Tetragonal La4Sn2O from first principles

The starting structure is a calculated one from the Alexandria database (agm001077646).

Our DFT code relaxed the cell in r2SCAN, with our DFT code's soft PAW datasets, plane waves to 500 eV, Gaussian smearing of 0.1 eV. That geometry also served for the hybrid HSE06 (our DFT code). A copy was also relaxed with PBEsol (our DFT code) and the machine-learned potential MACE-MPA-0.

Computing times, on virtual CPUs of a shared AMD EPYC server
Method | k-points | One run
r2SCAN (our DFT code) | 9×9×9 | 88 s on 1 CPU
r2SCAN (VASP) | 9×9×9 | not given
PBEsol (our DFT code) | 9×9×9 | 51 s on 1 CPU
r2SCAN+D3(BJ)-ATM (our DFT code) | 9×9×9 | 54 s on 1 CPU
OFR2 (VASP) | 9×9×9 | not given
HSE06 (our DFT code) | 9×9×9 | 52 s on 16 CPUs
HSE12s (our DFT code) | 9×9×9 | 68 s on 16 CPUs
MACE-MPA-0 | n/a | under 1 s on 1 CPU
One run is the wall time to compute the 7-atom cell from scratch, at fixed geometry with those k-points, plus any analysis of its bands, orbitals and charges, which differs between methods.

HSE06 tends to make a metal's bands too wide and its moments too large, so a GGA is often nearer to measurement. The density of states is a broadened average over interpolated bands, and can be 20% or more from the value at the Fermi level itself.

Property | Method and value
Formation energy (eV/atom) | r2SCAN gives −1.478, PBEsol gives −1.345, MACE-MPA-0 gives −1.379
Volume per atom (Å³) | r2SCAN gives 29.92, PBEsol gives 28.59, MACE-MPA-0 gives 29.72
Bulk modulus (GPa) | PBEsol gives 65, MACE-MPA-0 gives 52
Density of states at E_F (states/eV per atom) | r2SCAN gives 1.15, HSE06 gives 1.00, PBEsol gives 1.13
Shear modulus (GPa) | PBEsol gives 25, MACE-MPA-0 gives 26
Debye temperature from elasticity (K) | PBEsol gives 211, MACE-MPA-0 gives 216
Highest phonon at Γ (cm⁻¹) | PBEsol gives 364, MACE-MPA-0 gives 283

It has no band gap in r2SCAN, and the states at the Fermi level are mainly La d. It has none in HSE06 or HSE12s either.

At 0 K, PBEsol finds no imaginary vibration at the zone centre.

{"space_group": "I4/mmm (No. 139)", "abc_angstrom": [4.869, 4.869, 17.67], "angles": [90, 90, 90], "sites": [["O", "2a", 0, 0, 0], ["Sn", "4e", 0, 0, 0.3614], ["La", "4c", 0, 0.5, 0], ["La", "4e", 0, 0, 0.1755]]}